Trigonal Mn2SeTe from first principles

The starting structure is that of MnSe (F-43m), with half of the Se replaced by Te in one ordered arrangement.

How was it computed?
PBEsol: plane-wave DFT, gave the structure
PET-OMat-S: machine-learned potential, relaxed for itself
r2SCAN: meta-GGA DFT, at the PBEsol geometry

Computing times, on virtual CPUs of a shared Intel Xeon (Granite Rapids) server
Method | k-points | One run
PBEsol | 11×11×11 | 89 s on 6 CPUs
r2SCAN | 11×11×11 | 4.5 min on 2 CPUs
PET-OMat-S | n/a | under 1 s on 1 CPU
One run is the wall time to compute the 4-atom cell from scratch, at fixed geometry with those k-points, plus any analysis of its bands, orbitals and charges, which differs between methods.

Spin-orbit coupling is left out of the properties listed below, though the crystal holds Te. The formation energy's elemental references include antiferromagnetic fcc Mn. Bulk Mn2SeTe was computed with parallel spins. At its relaxed geometry under PBEsol, the lower of two antiparallel starts ends about 240 meV per magnetic atom lower, so the moment, gap and stability given are not the ground state's.

Where are the atoms?
data_Mn2SeTe
_symmetry_space_group_name_H-M 'R3m'
_symmetry_Int_Tables_number 160
_cell_length_a 4.223
_cell_length_b 4.223
_cell_length_c 20.988
_cell_angle_alpha 90
_cell_angle_beta 90
_cell_angle_gamma 120
loop_
_atom_site_label
_atom_site_fract_x
_atom_site_fract_y
_atom_site_fract_z
Mn1 0 0 0.9932
Mn2 0 0 0.5077
Se1 0 0 0.6264
Te1 0 0 0.1227

What is known of its stability?
At 0 K, PBEsol finds no imaginary vibration at the zone centre.

What does the calculation predict?
Property | Method and value
Band gap (eV) | PBEsol gives 0.00, r2SCAN gives 0.12
Formation energy (eV/atom) | PBEsol gives 0.014, PET-OMat-S gives −0.208
Spin moment per atom (μB) | PBEsol gives 2.40, r2SCAN gives 2.50
Volume per atom (Å³) | PBEsol gives 27.02, PET-OMat-S gives 28.91

It has no band gap in PBEsol, and the states at the Fermi level are mainly Mn d.